Relaxed structures: MgTi2B6

In MgTi2B6, every Ti atom was replaced by V, Hf or Ta. Each began in the structure of MgTi2B6, and the atoms and the lattice relaxed within its symmetry.

MgTi2B6 (P6/mmm), relaxed in GAM (VASP):
{"group": "P6/mmm", "cell": {"a": 5.246, "c": 3.12}, "sites": [["B", "6k", 0, 0.335, 0.5], ["Mg", "1a", 0, 0, 0], ["Ti", "2c", "1/3", "2/3", 0]]}

MgTi2B6 (P6/mmm), relaxed in LDA (Quantum ESPRESSO):
{"group": "P6/mmm", "cell": {"a": 5.223, "c": 3.217}, "sites": [["B", "6k", 0, 0.3363, 0.5], ["Mg", "1a", 0, 0, 0], ["Ti", "2c", "1/3", "2/3", 0]]}

MgV2B6 (P6/mmm), relaxed in GAM (VASP):
{"group": "P6/mmm", "cell": {"a": 5.183, "c": 2.976}, "sites": [["B", "6k", 0, 0.3347, 0.5], ["Mg", "1a", 0, 0, 0], ["V", "2c", "1/3", "2/3", 0]]}

MgV2B6 (P6/mmm), relaxed in LDA (Quantum ESPRESSO):
{"group": "P6/mmm", "cell": {"a": 5.147, "c": 3.089}, "sites": [["B", "6k", 0, 0.3361, 0.5], ["Mg", "1a", 0, 0, 0], ["V", "2c", "1/3", "2/3", 0]]}

MgHf2B6 (P6/mmm), relaxed in GAM (VASP):
{"group": "P6/mmm", "cell": {"a": 5.382, "c": 3.342}, "sites": [["B", "6k", 0, 0.3327, 0.5], ["Hf", "2c", "1/3", "2/3", 0], ["Mg", "1a", 0, 0, 0]]}

MgHf2B6 (P6/mmm), relaxed in LDA (Quantum ESPRESSO):
{"group": "P6/mmm", "cell": {"a": 5.356, "c": 3.422}, "sites": [["B", "6k", 0, 0.334, 0.5], ["Hf", "2c", "1/3", "2/3", 0], ["Mg", "1a", 0, 0, 0]]}

MgTa2B6 (P6/mmm), relaxed in PBEsol (VASP):
{"group": "P6/mmm", "cell": {"a": 5.311, "c": 3.318}, "sites": [["B", "6k", 0, 0.3323, 0.5], ["Mg", "1a", 0, 0, 0], ["Ta", "2c", "1/3", "2/3", 0]]}

MgTa2B6 (P6/mmm), relaxed in GAM (VASP):
{"group": "P6/mmm", "cell": {"a": 5.3, "c": 3.214}, "sites": [["B", "6k", 0, 0.3311, 0.5], ["Mg", "1a", 0, 0, 0], ["Ta", "2c", "1/3", "2/3", 0]]}

MgTa2B6 (P6/mmm), relaxed in LDA (Quantum ESPRESSO):
{"group": "P6/mmm", "cell": {"a": 5.271, "c": 3.293}, "sites": [["B", "6k", 0, 0.3322, 0.5], ["Mg", "1a", 0, 0, 0], ["Ta", "2c", "1/3", "2/3", 0]]}

MgHf2B6 (P6/mmm), held on the lattice of MgTi2B6, relaxed in r2SCAN (VASP):
{"group": "P6/mmm", "cell": {"a": 5.276, "c": 3.282}, "sites": [["B", "6k", 0, 0.3322, 0.5], ["Hf", "2c", "1/3", "2/3", 0], ["Mg", "1a", 0, 0, 0]]}

MgHf2B6 (P6/mmm), held on the lattice of MgTi2B6, relaxed in PBEsol (VASP):
{"group": "P6/mmm", "cell": {"a": 5.264, "c": 3.247}, "sites": [["B", "6k", 0, 0.3326, 0.5], ["Hf", "2c", "1/3", "2/3", 0], ["Mg", "1a", 0, 0, 0]]}

MgHf2B6 (P6/mmm), held on the lattice of MgTi2B6, relaxed in GAM (VASP):
{"group": "P6/mmm", "cell": {"a": 5.246, "c": 3.12}, "sites": [["B", "6k", 0, 0.3313, 0.5], ["Hf", "2c", "1/3", "2/3", 0], ["Mg", "1a", 0, 0, 0]]}

MgHf2B6 (P6/mmm), held on the lattice of MgTi2B6, relaxed in LDA (Quantum ESPRESSO):
{"group": "P6/mmm", "cell": {"a": 5.223, "c": 3.217}, "sites": [["B", "6k", 0, 0.3324, 0.5], ["Hf", "2c", "1/3", "2/3", 0], ["Mg", "1a", 0, 0, 0]]}
